Magnetic moments of EuZn3Sn8 (I41/amd)

The starting structure is that of NdZn11 (I41/amd), with Nd replaced by Eu, and the Zn on one of its sites replaced by Sn.

VASP relaxed the atoms and the lattice in PBE+U, with PBE PAW potentials (Zn, Sn_d, Eu), a 520 eV cutoff, Gaussian smearing of 0.1 eV, U = 6 eV on Eu f and 4×4×4 k-points along the computed cell's own vectors. The spins are collinear and spin–orbit coupling is left out, so no moment has an orbital part. An atom's moment is the part within a sphere round it, so the atoms' moments needn't add up to the cell's. In a test, a search of spin orders like the one below ended with antiparallel spins for three in four known antiferromagnets, and with parallel ones for seven in eight ferromagnets.

Computing times, on virtual CPUs of a shared Intel Xeon server
Method | k-points | Work | Runs | Total CPU time
PBE+U (VASP) | 4×4×4 | 1 cell of 24 atoms, relaxed | 5 | 13 h
A total includes any relaxation, mostly from another method's geometry, and further runs for band edges, spin states, other properties or references, whose cells and meshes can differ.

A machine-learned potential finds that the relaxed structure, once disturbed, distorts and gains about 86 meV per atom or more. The PBE+U formation energy is against the pure elements, each relaxed by the same method, and has no fitted corrections. In a test on known compounds, such values lay typically 0.05 eV per atom from measured enthalpies, and over 0.18 in one case of ten. It doesn't show whether the crystal is stable against other compounds.

The crystal is tetragonal (I41/amd). Its 24-atom cell in extended XYZ format, in Å:
24
Lattice="-6.1951 6.1951 4.2229 6.1951 -6.1951 4.2229 6.1951 6.1951 -4.2229" pbc="T T T"
Zn 0 6.195 2.111
Zn 0 0 0
Zn 0 9.293 1.056
Zn -3.098 6.195 3.167
Zn 3.098 6.195 3.167
Zn 0 3.098 1.056
Sn 7.767 2.27 -0.34
Sn -1.572 3.925 3.883
Sn 4.623 2.27 -0.34
Sn 2.27 1.572 1.772
Sn 3.925 4.623 -2.451
Sn 1.572 3.925 3.883
Sn 2.27 4.623 0.34
Sn 3.925 1.572 4.563
Sn 1.572 2.27 6.674
Sn 4.623 3.925 2.451
Sn 7.767 3.925 2.451
Sn 3.925 -1.572 4.563
Sn 2.27 7.767 0.34
Sn -1.572 2.27 6.674
Sn 3.925 7.767 -2.451
Sn 2.27 -1.572 1.772
Eu 0 0 4.223
Eu 6.195 0 2.111

Spin moments in μB, in the same order of atoms:
PBE+U: 0.00 0.00 0.00 0.00 0.00 0.00 0.00 0.00 0.00 0.00 0.00 0.00 0.00 0.00 0.00 0.00 0.00 0.00 0.00 0.00 0.00 0.00 6.77 −6.77

Property | Method and value
Net spin moment of the 24-atom cell | PBE+U gives 0.00 μB
Formation energy | PBE+U gives 0.015 eV/atom
Volume | PBE+U gives 27.01 Å³ per atom

In PBE+U the state given has antiparallel spins that cancel, and no gap or one of under 0.1 eV. Its spins started with sizes of 7 μB on Eu. The crystal was first relaxed from a start with parallel spins, and one other pattern of signs was then tried at that geometry. That lay 1 meV per atom of Eu below the first state, so it was relaxed in its turn and is the one given. The first had parallel spins, with a net moment of 14.37 μB for this cell. So small a difference leaves the true order open. The relaxation kept the symmetry of the atoms and their starting spins. Any distortions of under 0.02 Å were then averaged out.